Relaxed structures: As2Se3

A uniaxial stress strained As2Se3 along [010]. Positive strain is tensile. The atoms and the rest of the lattice relaxed, so that the only stress is the imposed one.

As2Se3 (C2/m), relaxed in HSE06+D3(BJ) (our DFT code):
{"group": "C2/m", "cell": {"a": 13.167, "b": 3.689, "c": 9.221, "beta": 95.51}, "sites": [["As", "4i", 0.1117, 0, 0.4382], ["As", "4i", 0.2025, 0.5, 0.1387], ["Se", "4i", 0.0283, 0.5, 0.2871], ["Se", "4i", 0.1271, 0, 0.9634], ["Se", "4i", 0.2252, 0.5, 0.6605]]}

As2Se3 (C2/m), relaxed in PBEsol+D3(BJ) (SIESTA):
{"group": "C2/m", "cell": {"a": 12.872, "b": 3.74, "c": 9.077, "beta": 96.67}, "sites": [["As", "4i", 0.1097, 0, 0.4511], ["As", "4i", 0.1954, 0.5, 0.1378], ["Se", "4i", 0.0224, 0.5, 0.2835], ["Se", "4i", 0.1187, 0, 0.9564], ["Se", "4i", 0.2194, 0.5, 0.6575]]}

As2Se3 (C2/m), -0.5% uniaxial strain along [010], relaxed in r2SCAN+D3(BJ) (our DFT code):
{"group": "C2/m", "cell": {"a": 13.66, "b": 3.712, "c": 9.513, "beta": 94.7}, "sites": [["As", "4i", 0.1151, 0, 0.4324], ["As", "4i", 0.2047, 0.5, 0.1377], ["Se", "4i", 0.0332, 0.5, 0.2886], ["Se", "4i", 0.131, 0, 0.9658], ["Se", "4i", 0.2272, 0.5, 0.6653]]}

As2Se3 (C2/m), -0.5% uniaxial strain along [010], relaxed in rVV10 (our DFT code):
{"group": "C2/m", "cell": {"a": 13.601, "b": 3.823, "c": 9.691, "beta": 96.48}, "sites": [["As", "4i", 0.1146, 0, 0.4339], ["As", "4i", 0.2025, 0.5, 0.1368], ["Se", "4i", 0.0297, 0.5, 0.2849], ["Se", "4i", 0.1269, 0, 0.9635], ["Se", "4i", 0.2234, 0.5, 0.6616]]}

As2Se3 (C2/m), -0.5% uniaxial strain along [010], relaxed in HSE06+D3(BJ) (our DFT code):
{"group": "C2/m", "cell": {"a": 13.177, "b": 3.669, "c": 9.246, "beta": 95.36}, "sites": [["As", "4i", 0.1116, 0, 0.4379], ["As", "4i", 0.2026, 0.5, 0.1387], ["Se", "4i", 0.0282, 0.5, 0.2869], ["Se", "4i", 0.1271, 0, 0.9633], ["Se", "4i", 0.2253, 0.5, 0.6607]]}

As2Se3 (C2/m), -0.5% uniaxial strain along [010], relaxed in PBEsol+D3(BJ) (SIESTA):
{"group": "C2/m", "cell": {"a": 12.885, "b": 3.722, "c": 9.097, "beta": 96.53}, "sites": [["As", "4i", 0.1098, 0, 0.4511], ["As", "4i", 0.1954, 0.5, 0.1379], ["Se", "4i", 0.0226, 0.5, 0.2835], ["Se", "4i", 0.1188, 0, 0.9565], ["Se", "4i", 0.2194, 0.5, 0.6574]]}

As2Se3 (C2/m), -1% uniaxial strain along [010], relaxed in r2SCAN+D3(BJ) (our DFT code):
{"group": "C2/m", "cell": {"a": 13.671, "b": 3.693, "c": 9.539, "beta": 94.54}, "sites": [["As", "4i", 0.1149, 0, 0.432], ["As", "4i", 0.2048, 0.5, 0.1377], ["Se", "4i", 0.0331, 0.5, 0.2885], ["Se", "4i", 0.1311, 0, 0.9658], ["Se", "4i", 0.2274, 0.5, 0.6655]]}

As2Se3 (C2/m), -1% uniaxial strain along [010], relaxed in rVV10 (our DFT code):
{"group": "C2/m", "cell": {"a": 13.612, "b": 3.804, "c": 9.715, "beta": 96.31}, "sites": [["As", "4i", 0.1145, 0, 0.4337], ["As", "4i", 0.2026, 0.5, 0.1368], ["Se", "4i", 0.0297, 0.5, 0.285], ["Se", "4i", 0.127, 0, 0.9636], ["Se", "4i", 0.2235, 0.5, 0.6617]]}

As2Se3 (C2/m), -1% uniaxial strain along [010], relaxed in HSE06+D3(BJ) (our DFT code):
{"group": "C2/m", "cell": {"a": 13.19, "b": 3.651, "c": 9.266, "beta": 95.18}, "sites": [["As", "4i", 0.1116, 0, 0.4379], ["As", "4i", 0.2027, 0.5, 0.1388], ["Se", "4i", 0.0283, 0.5, 0.287], ["Se", "4i", 0.1272, 0, 0.9636], ["Se", "4i", 0.2252, 0.5, 0.6607]]}

As2Se3 (C2/m), -1% uniaxial strain along [010], relaxed in PBEsol+D3(BJ) (SIESTA):
{"group": "C2/m", "cell": {"a": 12.892, "b": 3.703, "c": 9.12, "beta": 96.37}, "sites": [["As", "4i", 0.1098, 0, 0.451], ["As", "4i", 0.1956, 0.5, 0.1381], ["Se", "4i", 0.0226, 0.5, 0.2835], ["Se", "4i", 0.1189, 0, 0.9567], ["Se", "4i", 0.2194, 0.5, 0.6574]]}

As2Se3 (C2/m), -1.5% uniaxial strain along [010], relaxed in r2SCAN+D3(BJ) (our DFT code):
{"group": "C2/m", "cell": {"a": 13.688, "b": 3.675, "c": 9.563, "beta": 94.39}, "sites": [["As", "4i", 0.1149, 0, 0.4317], ["As", "4i", 0.205, 0.5, 0.1378], ["Se", "4i", 0.033, 0.5, 0.2885], ["Se", "4i", 0.1312, 0, 0.9657], ["Se", "4i", 0.2274, 0.5, 0.6657]]}

As2Se3 (C2/m), -1.5% uniaxial strain along [010], relaxed in rVV10 (our DFT code):
{"group": "C2/m", "cell": {"a": 13.623, "b": 3.784, "c": 9.737, "beta": 96.16}, "sites": [["As", "4i", 0.1146, 0, 0.4337], ["As", "4i", 0.2028, 0.5, 0.1369], ["Se", "4i", 0.0298, 0.5, 0.2851], ["Se", "4i", 0.1271, 0, 0.9638], ["Se", "4i", 0.2234, 0.5, 0.6618]]}

As2Se3 (C2/m), -1.5% uniaxial strain along [010], relaxed in HSE06+D3(BJ) (our DFT code):
{"group": "C2/m", "cell": {"a": 13.197, "b": 3.632, "c": 9.29, "beta": 95.04}, "sites": [["As", "4i", 0.1115, 0, 0.4375], ["As", "4i", 0.2028, 0.5, 0.1389], ["Se", "4i", 0.0282, 0.5, 0.2868], ["Se", "4i", 0.1273, 0, 0.9636], ["Se", "4i", 0.2253, 0.5, 0.6608]]}

As2Se3 (C2/m), -1.5% uniaxial strain along [010], relaxed in PBEsol+D3(BJ) (SIESTA):
{"group": "C2/m", "cell": {"a": 12.896, "b": 3.684, "c": 9.15, "beta": 96.17}, "sites": [["As", "4i", 0.1096, 0, 0.4507], ["As", "4i", 0.1958, 0.5, 0.1383], ["Se", "4i", 0.0226, 0.5, 0.2836], ["Se", "4i", 0.119, 0, 0.9573], ["Se", "4i", 0.2194, 0.5, 0.6575]]}

As2Se3 (C2/m), -1.5% uniaxial strain along [010], other dimensions held, relaxed in r2SCAN+D3(BJ) (our DFT code):
{"group": "C2/m", "cell": {"a": 13.652, "b": 3.675, "c": 9.486, "beta": 94.84}, "sites": [["As", "4i", 0.115, 0, 0.4336], ["As", "4i", 0.2043, 0.5, 0.1378], ["Se", "4i", 0.0329, 0.5, 0.2879], ["Se", "4i", 0.1307, 0, 0.964], ["Se", "4i", 0.227, 0.5, 0.6642]]}

As2Se3 (C2/m), -1.5% uniaxial strain along [010], other dimensions held, relaxed in rVV10 (our DFT code):
{"group": "C2/m", "cell": {"a": 13.588, "b": 3.784, "c": 9.668, "beta": 96.66}, "sites": [["As", "4i", 0.1142, 0, 0.4344], ["As", "4i", 0.202, 0.5, 0.1366], ["Se", "4i", 0.029, 0.5, 0.2836], ["Se", "4i", 0.1266, 0, 0.9614], ["Se", "4i", 0.2235, 0.5, 0.6609]]}

As2Se3 (C2/m), -1.5% uniaxial strain along [010], other dimensions held, relaxed in HSE06+D3(BJ) (our DFT code):
{"group": "C2/m", "cell": {"a": 13.17, "b": 3.632, "c": 9.223, "beta": 95.5}, "sites": [["As", "4i", 0.1112, 0, 0.4385], ["As", "4i", 0.2021, 0.5, 0.1386], ["Se", "4i", 0.0277, 0.5, 0.2858], ["Se", "4i", 0.1269, 0, 0.9613], ["Se", "4i", 0.2254, 0.5, 0.6599]]}

As2Se3 (C2/m), -1.5% uniaxial strain along [010], other dimensions held, relaxed in PBEsol+D3(BJ) (SIESTA):
{"group": "C2/m", "cell": {"a": 12.869, "b": 3.684, "c": 9.075, "beta": 96.66}, "sites": [["As", "4i", 0.1094, 0, 0.4515], ["As", "4i", 0.1949, 0.5, 0.1376], ["Se", "4i", 0.0219, 0.5, 0.2821], ["Se", "4i", 0.1185, 0, 0.9546], ["Se", "4i", 0.2196, 0.5, 0.6572]]}
